Relaxed structures: V3WCo4Ge4

In V3WCo4Ge4, every W atom was replaced by Ti, Zr or Ta. Each began in the structure of V3WCo4Ge4, and the atoms and the lattice relaxed within its symmetry.

V3WCo4Ge4 (Pm), relaxed in N12 (VASP):
{"group": "Pm", "cell": {"a": 6.04, "b": 3.598, "c": 6.944, "beta": 90.03}, "sites": [["Co", "1a", 0.3606, 0, 0.061], ["Co", "1a", 0.8541, 0, 0.4396], ["Co", "1b", 0.1417, 0.5, 0.5609], ["Co", "1b", 0.6385, 0.5, 0.9409], ["Ge", "1a", 0.2292, 0, 0.3761], ["Ge", "1a", 0.7463, 0, 0.1187], ["Ge", "1b", 0.2609, 0.5, 0.8756], ["Ge", "1b", 0.7645, 0.5, 0.6296], ["V", "1a", 0.4707, 0, 0.679], ["V", "1a", 0.9749, 0, 0.8189], ["V", "1b", 0.0302, 0.5, 0.178], ["W", "1b", 0.5284, 0.5, 0.3218]]}

TiV3Co4Ge4 (Pm), relaxed in PBEsol (our DFT code):
{"group": "Pm", "cell": {"a": 6.005, "b": 3.664, "c": 6.9, "beta": 90.39}, "sites": [["Co", "1a", 0.3617, 0, 0.0613], ["Co", "1a", 0.8582, 0, 0.4413], ["Co", "1b", 0.1368, 0.5, 0.5598], ["Co", "1b", 0.6394, 0.5, 0.9395], ["Ge", "1a", 0.2381, 0, 0.3825], ["Ge", "1a", 0.7506, 0, 0.115], ["Ge", "1b", 0.2559, 0.5, 0.8805], ["Ge", "1b", 0.7569, 0.5, 0.6235], ["Ti", "1b", 0.5261, 0.5, 0.3063], ["V", "1a", 0.4733, 0, 0.6929], ["V", "1a", 0.9762, 0, 0.8091], ["V", "1b", 0.0267, 0.5, 0.1884]]}

TiV3Co4Ge4 (Pm), relaxed in N12 (VASP):
{"group": "Pm", "cell": {"a": 6.031, "b": 3.622, "c": 6.932, "beta": 90.43}, "sites": [["Co", "1a", 0.3609, 0, 0.0629], ["Co", "1a", 0.8559, 0, 0.4397], ["Co", "1b", 0.1386, 0.5, 0.5613], ["Co", "1b", 0.6405, 0.5, 0.9385], ["Ge", "1a", 0.2336, 0, 0.3805], ["Ge", "1a", 0.7475, 0, 0.1165], ["Ge", "1b", 0.2597, 0.5, 0.8787], ["Ge", "1b", 0.7606, 0.5, 0.6253], ["Ti", "1b", 0.5269, 0.5, 0.3117], ["V", "1a", 0.4725, 0, 0.6879], ["V", "1a", 0.9753, 0, 0.8145], ["V", "1b", 0.028, 0.5, 0.1824]]}

TiV3Co4Ge4 (Pm), relaxed in HSE06 (our DFT code):
{"group": "Pm", "cell": {"a": 6.06, "b": 3.632, "c": 6.877, "beta": 90.53}, "sites": [["Co", "1a", 0.3637, 0, 0.065], ["Co", "1a", 0.8605, 0, 0.4384], ["Co", "1b", 0.1352, 0.5, 0.5619], ["Co", "1b", 0.6356, 0.5, 0.9365], ["Ge", "1a", 0.2346, 0, 0.3846], ["Ge", "1a", 0.7496, 0, 0.1139], ["Ge", "1b", 0.2579, 0.5, 0.8802], ["Ge", "1b", 0.7604, 0.5, 0.6219], ["Ti", "1b", 0.5228, 0.5, 0.3064], ["V", "1a", 0.4745, 0, 0.6928], ["V", "1a", 0.9791, 0, 0.8128], ["V", "1b", 0.026, 0.5, 0.1855]]}

ZrV3Co4Ge4 (Pm), relaxed in PBEsol (our DFT code):
{"group": "Pm", "cell": {"a": 6.108, "b": 3.696, "c": 6.96, "beta": 90.7}, "sites": [["Co", "1a", 0.3609, 0, 0.0583], ["Co", "1a", 0.8546, 0, 0.4437], ["Co", "1b", 0.1348, 0.5, 0.5613], ["Co", "1b", 0.6383, 0.5, 0.9377], ["Ge", "1a", 0.223, 0, 0.3834], ["Ge", "1a", 0.7566, 0, 0.1075], ["Ge", "1b", 0.2586, 0.5, 0.8794], ["Ge", "1b", 0.7648, 0.5, 0.6324], ["V", "1a", 0.4741, 0, 0.6938], ["V", "1a", 0.9826, 0, 0.8087], ["V", "1b", 0.0265, 0.5, 0.1833], ["Zr", "1b", 0.5252, 0.5, 0.3105]]}

ZrV3Co4Ge4 (Pm), relaxed in N12 (VASP):
{"group": "Pm", "cell": {"a": 6.132, "b": 3.66, "c": 6.988, "beta": 90.86}, "sites": [["Co", "1a", 0.3602, 0, 0.0604], ["Co", "1a", 0.8524, 0, 0.4421], ["Co", "1b", 0.1368, 0.5, 0.5627], ["Co", "1b", 0.6394, 0.5, 0.937], ["Ge", "1a", 0.2188, 0, 0.3819], ["Ge", "1a", 0.755, 0, 0.1089], ["Ge", "1b", 0.2616, 0.5, 0.878], ["Ge", "1b", 0.7682, 0.5, 0.6334], ["V", "1a", 0.4736, 0, 0.6909], ["V", "1a", 0.9809, 0, 0.814], ["V", "1b", 0.0278, 0.5, 0.1773], ["Zr", "1b", 0.5253, 0.5, 0.3134]]}

ZrV3Co4Ge4 (Pm), relaxed in HSE06 (our DFT code):
{"group": "Pm", "cell": {"a": 6.157, "b": 3.673, "c": 6.938, "beta": 90.8}, "sites": [["Co", "1a", 0.3618, 0, 0.0612], ["Co", "1a", 0.8578, 0, 0.4406], ["Co", "1b", 0.134, 0.5, 0.5632], ["Co", "1b", 0.634, 0.5, 0.9343], ["Ge", "1a", 0.2207, 0, 0.3861], ["Ge", "1a", 0.7562, 0, 0.1062], ["Ge", "1b", 0.2593, 0.5, 0.8792], ["Ge", "1b", 0.7684, 0.5, 0.6302], ["V", "1a", 0.4746, 0, 0.6951], ["V", "1a", 0.9856, 0, 0.8122], ["V", "1b", 0.0257, 0.5, 0.1816], ["Zr", "1b", 0.5219, 0.5, 0.3099]]}

TaV3Co4Ge4 (Pm), relaxed in PBEsol (our DFT code):
{"group": "Pm", "cell": {"a": 6.045, "b": 3.653, "c": 6.931, "beta": 90.3}, "sites": [["Co", "1a", 0.363, 0, 0.0612], ["Co", "1a", 0.8535, 0, 0.4409], ["Co", "1b", 0.1373, 0.5, 0.5606], ["Co", "1b", 0.6382, 0.5, 0.9415], ["Ge", "1a", 0.2281, 0, 0.3806], ["Ge", "1a", 0.7534, 0, 0.1125], ["Ge", "1b", 0.2588, 0.5, 0.8782], ["Ge", "1b", 0.7616, 0.5, 0.6308], ["Ta", "1b", 0.5264, 0.5, 0.3138], ["V", "1a", 0.4722, 0, 0.6858], ["V", "1a", 0.9793, 0, 0.8107], ["V", "1b", 0.0283, 0.5, 0.1835]]}

TaV3Co4Ge4 (Pm), relaxed in N12 (VASP):
{"group": "Pm", "cell": {"a": 6.077, "b": 3.615, "c": 6.959, "beta": 90.46}, "sites": [["Co", "1a", 0.3625, 0, 0.0632], ["Co", "1a", 0.8533, 0, 0.4392], ["Co", "1b", 0.1375, 0.5, 0.5624], ["Co", "1b", 0.6385, 0.5, 0.9402], ["Ge", "1a", 0.2263, 0, 0.3802], ["Ge", "1a", 0.752, 0, 0.1141], ["Ge", "1b", 0.2612, 0.5, 0.8769], ["Ge", "1b", 0.7633, 0.5, 0.6305], ["Ta", "1b", 0.5264, 0.5, 0.3157], ["V", "1a", 0.4716, 0, 0.6837], ["V", "1a", 0.9774, 0, 0.8153], ["V", "1b", 0.0299, 0.5, 0.1783]]}

TaV3Co4Ge4 (Pm), relaxed in HSE06 (our DFT code):
{"group": "Pm", "cell": {"a": 6.105, "b": 3.613, "c": 6.92, "beta": 90.26}, "sites": [["Co", "1a", 0.363, 0, 0.0634], ["Co", "1a", 0.8568, 0, 0.4382], ["Co", "1b", 0.1361, 0.5, 0.5632], ["Co", "1b", 0.6364, 0.5, 0.9395], ["Ge", "1a", 0.2236, 0, 0.3805], ["Ge", "1a", 0.7493, 0, 0.1139], ["Ge", "1b", 0.2635, 0.5, 0.8763], ["Ge", "1b", 0.7657, 0.5, 0.6305], ["Ta", "1b", 0.5227, 0.5, 0.3185], ["V", "1a", 0.4737, 0, 0.682], ["V", "1a", 0.9817, 0, 0.8155], ["V", "1b", 0.0274, 0.5, 0.1784]]}

ZrV3Co4Ge4 (Pm), held on the lattice of V3WCo4Ge4, relaxed in r2SCAN (our DFT code):
{"group": "Pm", "cell": {"a": 6.061, "b": 3.625, "c": 6.94, "beta": 90.11}, "sites": [["Co", "1a", 0.1354, 0, 0.436], ["Co", "1a", 0.6379, 0, 0.0632], ["Co", "1b", 0.3605, 0.5, 0.9399], ["Co", "1b", 0.8541, 0.5, 0.559], ["Ge", "1a", 0.2596, 0, 0.1209], ["Ge", "1a", 0.7649, 0, 0.3674], ["Ge", "1b", 0.2217, 0.5, 0.6171], ["Ge", "1b", 0.7567, 0.5, 0.8929], ["V", "1a", 0.0277, 0, 0.8178], ["V", "1b", 0.4723, 0.5, 0.3088], ["V", "1b", 0.9829, 0.5, 0.1905], ["Zr", "1a", 0.5263, 0, 0.6866]]}

ZrV3Co4Ge4 (Pm), held on the lattice of V3WCo4Ge4, relaxed in PBEsol (our DFT code):
{"group": "Pm", "cell": {"a": 5.999, "b": 3.643, "c": 6.908, "beta": 90.04}, "sites": [["Co", "1a", 0.1363, 0, 0.4378], ["Co", "1a", 0.64, 0, 0.0612], ["Co", "1b", 0.3597, 0.5, 0.9413], ["Co", "1b", 0.8523, 0.5, 0.5572], ["Ge", "1a", 0.2586, 0, 0.1211], ["Ge", "1a", 0.7634, 0, 0.3669], ["Ge", "1b", 0.223, 0.5, 0.6176], ["Ge", "1b", 0.7578, 0.5, 0.8922], ["V", "1a", 0.028, 0, 0.8165], ["V", "1b", 0.4721, 0.5, 0.3087], ["V", "1b", 0.9819, 0.5, 0.192], ["Zr", "1a", 0.5269, 0, 0.6874]]}

ZrV3Co4Ge4 (Pm), held on the lattice of V3WCo4Ge4, relaxed in N12 (VASP):
{"group": "Pm", "cell": {"a": 6.041, "b": 3.597, "c": 6.945, "beta": 90.04}, "sites": [["Co", "1a", 0.3596, 0, 0.0611], ["Co", "1a", 0.8506, 0, 0.4405], ["Co", "1b", 0.1376, 0.5, 0.5645], ["Co", "1b", 0.6403, 0.5, 0.9376], ["Ge", "1a", 0.2188, 0, 0.3812], ["Ge", "1a", 0.7565, 0, 0.1089], ["Ge", "1b", 0.2616, 0.5, 0.8776], ["Ge", "1b", 0.7665, 0.5, 0.6338], ["V", "1a", 0.4717, 0, 0.6886], ["V", "1a", 0.9804, 0, 0.8131], ["V", "1b", 0.0294, 0.5, 0.1777], ["Zr", "1b", 0.5271, 0.5, 0.3155]]}

ZrV3Co4Ge4 (Pm), held on the lattice of V3WCo4Ge4, relaxed in HSE06 (our DFT code):
{"group": "Pm", "cell": {"a": 6.092, "b": 3.559, "c": 6.935, "beta": 90.14}, "sites": [["Co", "1a", 0.134, 0, 0.4334], ["Co", "1a", 0.6356, 0, 0.0654], ["Co", "1b", 0.3613, 0.5, 0.937], ["Co", "1b", 0.8563, 0.5, 0.5624], ["Ge", "1a", 0.2613, 0, 0.122], ["Ge", "1a", 0.7665, 0, 0.3683], ["Ge", "1b", 0.2199, 0.5, 0.6163], ["Ge", "1b", 0.7565, 0.5, 0.893], ["V", "1a", 0.0279, 0, 0.8199], ["V", "1b", 0.4715, 0.5, 0.3096], ["V", "1b", 0.9841, 0.5, 0.1872], ["Zr", "1a", 0.5252, 0, 0.6854]]}
